Relaxed structures: In7P5Sb2

In In7P5Sb2, every In atom was replaced by Al or Ga. Each began in the structure of In7P5Sb2, and the atoms and the lattice relaxed within its symmetry.

In7P5Sb2 (R3m), relaxed in HISS:
{"group": "R3m", "cell": {"a": 4.267, "c": 73.513}, "sites": [["In", "3a", 0, 0, 0.0011], ["In", "3a", 0, 0, 0.1453], ["In", "3a", 0, 0, 0.2893], ["In", "3a", 0, 0, 0.4252], ["In", "3a", 0, 0, 0.5692], ["In", "3a", 0, 0, 0.7132], ["In", "3a", 0, 0, 0.8571], ["P", "3a", 0, 0, 0.0358], ["P", "3a", 0, 0, 0.1798], ["P", "3a", 0, 0, 0.3238], ["P", "3a", 0, 0, 0.7478], ["P", "3a", 0, 0, 0.8918], ["Sb", "3a", 0, 0, 0.4633], ["Sb", "3a", 0, 0, 0.6073]]}

In7P5Sb2 (R3m), relaxed in HSE06:
{"group": "R3m", "cell": {"a": 4.297, "c": 73.972}, "sites": [["In", "3a", 0, 0, 0.1429], ["In", "3a", 0, 0, 0.2869], ["In", "3a", 0, 0, 0.4308], ["In", "3a", 0, 0, 0.5748], ["In", "3a", 0, 0, 0.7107], ["In", "3a", 0, 0, 0.8547], ["In", "3a", 0, 0, 0.9989], ["P", "3a", 0, 0, 0.1082], ["P", "3a", 0, 0, 0.2522], ["P", "3a", 0, 0, 0.6762], ["P", "3a", 0, 0, 0.8202], ["P", "3a", 0, 0, 0.9642], ["Sb", "3a", 0, 0, 0.3927], ["Sb", "3a", 0, 0, 0.5367]]}

Al7P5Sb2 (R3m), relaxed in HISS:
{"group": "R3m", "cell": {"a": 3.99, "c": 68.788}, "sites": [["Al", "3a", 0, 0, 0.1428], ["Al", "3a", 0, 0, 0.2869], ["Al", "3a", 0, 0, 0.4311], ["Al", "3a", 0, 0, 0.5752], ["Al", "3a", 0, 0, 0.7102], ["Al", "3a", 0, 0, 0.8544], ["Al", "3a", 0, 0, 0.9987], ["P", "3a", 0, 0, 0.1084], ["P", "3a", 0, 0, 0.2525], ["P", "3a", 0, 0, 0.6759], ["P", "3a", 0, 0, 0.8201], ["P", "3a", 0, 0, 0.9642], ["Sb", "3a", 0, 0, 0.3927], ["Sb", "3a", 0, 0, 0.5369]]}

Al7P5Sb2 (R3m), relaxed in HSE06:
{"group": "R3m", "cell": {"a": 4.004, "c": 69.003}, "sites": [["Al", "3a", 0, 0, 0.0013], ["Al", "3a", 0, 0, 0.1457], ["Al", "3a", 0, 0, 0.2898], ["Al", "3a", 0, 0, 0.4247], ["Al", "3a", 0, 0, 0.5689], ["Al", "3a", 0, 0, 0.7131], ["Al", "3a", 0, 0, 0.8572], ["P", "3a", 0, 0, 0.0358], ["P", "3a", 0, 0, 0.18], ["P", "3a", 0, 0, 0.3241], ["P", "3a", 0, 0, 0.7475], ["P", "3a", 0, 0, 0.8916], ["Sb", "3a", 0, 0, 0.4631], ["Sb", "3a", 0, 0, 0.6072]]}

Ga7P5Sb2 (R3m), relaxed in HISS:
{"group": "R3m", "cell": {"a": 3.969, "c": 68.379}, "sites": [["Ga", "3a", 0, 0, 0.1429], ["Ga", "3a", 0, 0, 0.2869], ["Ga", "3a", 0, 0, 0.4309], ["Ga", "3a", 0, 0, 0.575], ["Ga", "3a", 0, 0, 0.7104], ["Ga", "3a", 0, 0, 0.8545], ["Ga", "3a", 0, 0, 0.9988], ["P", "3a", 0, 0, 0.1083], ["P", "3a", 0, 0, 0.2524], ["P", "3a", 0, 0, 0.6762], ["P", "3a", 0, 0, 0.8203], ["P", "3a", 0, 0, 0.9643], ["Sb", "3a", 0, 0, 0.3925], ["Sb", "3a", 0, 0, 0.5366]]}

Ga7P5Sb2 (R3m), relaxed in HSE06:
{"group": "R3m", "cell": {"a": 3.997, "c": 68.826}, "sites": [["Ga", "3a", 0, 0, 0.1429], ["Ga", "3a", 0, 0, 0.2869], ["Ga", "3a", 0, 0, 0.4309], ["Ga", "3a", 0, 0, 0.575], ["Ga", "3a", 0, 0, 0.7104], ["Ga", "3a", 0, 0, 0.8545], ["Ga", "3a", 0, 0, 0.9988], ["P", "3a", 0, 0, 0.1083], ["P", "3a", 0, 0, 0.2524], ["P", "3a", 0, 0, 0.6762], ["P", "3a", 0, 0, 0.8203], ["P", "3a", 0, 0, 0.9643], ["Sb", "3a", 0, 0, 0.3925], ["Sb", "3a", 0, 0, 0.5366]]}

Ga7P5Sb2 (R3m), held on the lattice of In7P5Sb2, relaxed in HISS:
{"group": "R3m", "cell": {"a": 4.269, "c": 73.518}, "sites": [["Ga", "3a", 0, 0, 0.0013], ["Ga", "3a", 0, 0, 0.1452], ["Ga", "3a", 0, 0, 0.2894], ["Ga", "3a", 0, 0, 0.4252], ["Ga", "3a", 0, 0, 0.5692], ["Ga", "3a", 0, 0, 0.7132], ["Ga", "3a", 0, 0, 0.8571], ["P", "3a", 0, 0, 0.0354], ["P", "3a", 0, 0, 0.1793], ["P", "3a", 0, 0, 0.3234], ["P", "3a", 0, 0, 0.7474], ["P", "3a", 0, 0, 0.8913], ["Sb", "3a", 0, 0, 0.4643], ["Sb", "3a", 0, 0, 0.6083]]}

Ga7P5Sb2 (R3m), held on the lattice of In7P5Sb2, relaxed in HSE06:
{"group": "R3m", "cell": {"a": 4.297, "c": 73.971}, "sites": [["Ga", "3a", 0, 0, 0.0013], ["Ga", "3a", 0, 0, 0.1453], ["Ga", "3a", 0, 0, 0.2895], ["Ga", "3a", 0, 0, 0.4252], ["Ga", "3a", 0, 0, 0.5691], ["Ga", "3a", 0, 0, 0.7132], ["Ga", "3a", 0, 0, 0.8571], ["P", "3a", 0, 0, 0.0354], ["P", "3a", 0, 0, 0.1793], ["P", "3a", 0, 0, 0.3235], ["P", "3a", 0, 0, 0.7473], ["P", "3a", 0, 0, 0.8913], ["Sb", "3a", 0, 0, 0.4642], ["Sb", "3a", 0, 0, 0.6083]]}
